Relaxed structures: TaCo2Al

In TaCo2Al, one Co atom in 16 was replaced by V, Nb or W. All runs used one cell of 32 atoms, in which the atoms and the lattice relaxed.

V substituting for Co in TaCo2Al (Fm-3m), 1 in 16, spin-polarized, relaxed in r2SCAN:
{"group": "F-43m", "cell": {"a": 11.895}, "sites": [["Al", "16e", 0.1239, 0.1239, 0.3761], ["Al", "16e", 0.1275, 0.1275, 0.8725], ["Co", "4b", 0, 0, 0.5], ["Co", "4c", 0.25, 0.25, 0.25], ["Co", "4d", 0.25, 0.25, 0.75], ["Co", "24f", 0, 0, 0.247], ["Co", "24g", 0.0007, 0.25, 0.75], ["Ta", "16e", 0.1246, 0.1246, 0.6246], ["Ta", "16e", 0.1275, 0.1275, 0.1275], ["V", "4a", 0, 0, 0]]}

V substituting for Co in TaCo2Al (Fm-3m), 1 in 16, spin-polarized, relaxed in PBEsol (doubtful):
{"group": "F-43m", "cell": {"a": 11.799}, "sites": [["Al", "16e", 0.1248, 0.1248, 0.3752], ["Al", "16e", 0.126, 0.126, 0.874], ["Co", "4b", 0, 0, 0.5], ["Co", "4c", 0.25, 0.25, 0.25], ["Co", "4d", 0.25, 0.25, 0.75], ["Co", "24f", 0, 0, 0.2505], ["Co", "24g", 0.0016, 0.25, 0.75], ["Ta", "16e", 0.1248, 0.1248, 0.6248], ["Ta", "16e", 0.1257, 0.1257, 0.1257], ["V", "4a", 0, 0, 0]]}

Nb substituting for Co in TaCo2Al (Fm-3m), 1 in 16, spin-polarized, relaxed in r2SCAN:
{"group": "F-43m", "cell": {"a": 11.925}, "sites": [["Al", "16e", 0.124, 0.124, 0.376], ["Al", "16e", 0.1283, 0.1283, 0.8717], ["Co", "4b", 0, 0, 0.5], ["Co", "4c", 0.25, 0.25, 0.25], ["Co", "4d", 0.25, 0.25, 0.75], ["Co", "24f", 0, 0, 0.2517], ["Co", "24g", 0.0012, 0.25, 0.75], ["Nb", "4a", 0, 0, 0], ["Ta", "16e", 0.1246, 0.1246, 0.6246], ["Ta", "16e", 0.1282, 0.1282, 0.1282]]}

Nb substituting for Co in TaCo2Al (Fm-3m), 1 in 16, spin-polarized, relaxed in PBEsol:
{"group": "F-43m", "cell": {"a": 11.848}, "sites": [["Al", "16e", 0.1241, 0.1241, 0.3759], ["Al", "16e", 0.128, 0.128, 0.872], ["Co", "4b", 0, 0, 0.5], ["Co", "4c", 0.25, 0.25, 0.25], ["Co", "4d", 0.25, 0.25, 0.75], ["Co", "24f", 0, 0, 0.2522], ["Co", "24g", 0.0016, 0.25, 0.75], ["Nb", "4a", 0, 0, 0], ["Ta", "16e", 0.1246, 0.1246, 0.6246], ["Ta", "16e", 0.128, 0.128, 0.128]]}

W substituting for Co in TaCo2Al (Fm-3m), 1 in 16, spin-polarized, relaxed in r2SCAN:
{"group": "F-43m", "cell": {"a": 11.907}, "sites": [["Al", "16e", 0.1242, 0.1242, 0.3758], ["Al", "16e", 0.1267, 0.1267, 0.8733], ["Co", "4b", 0, 0, 0.5], ["Co", "4c", 0.25, 0.25, 0.25], ["Co", "4d", 0.25, 0.25, 0.75], ["Co", "24f", 0, 0, 0.2514], ["Co", "24g", 0.0011, 0.25, 0.75], ["Ta", "16e", 0.1249, 0.1249, 0.6249], ["Ta", "16e", 0.1276, 0.1276, 0.1276], ["W", "4a", 0, 0, 0]]}

W substituting for Co in TaCo2Al (Fm-3m), 1 in 16, spin-polarized, relaxed in PBEsol:
{"group": "F-43m", "cell": {"a": 11.838}, "sites": [["Al", "16e", 0.1241, 0.1241, 0.3759], ["Al", "16e", 0.127, 0.127, 0.873], ["Co", "4b", 0, 0, 0.5], ["Co", "4c", 0.25, 0.25, 0.25], ["Co", "4d", 0.25, 0.25, 0.75], ["Co", "24f", 0, 0, 0.2512], ["Co", "24g", 0.0014, 0.25, 0.75], ["Ta", "16e", 0.1248, 0.1248, 0.6248], ["Ta", "16e", 0.1276, 0.1276, 0.1276], ["W", "4a", 0, 0, 0]]}
